Relaxed structures: AgTlTe

The crystal structure of AgTlTe was changed from Pnma to P-6m2, Cmcm or P4/nmm. The composition was held, and the atoms and the lattice relaxed within each structure's symmetry.

AgTlTe (P4/nmm), relaxed in PBEsol (VASP):
{"group": "P4/nmm", "origin": 2, "cell": {"a": 4.622, "c": 7.839}, "sites": [["Ag", "2a", 0.25, 0.75, 0], ["Te", "2c", 0.25, 0.25, 0.2184], ["Tl", "2c", 0.25, 0.25, 0.6699]]}
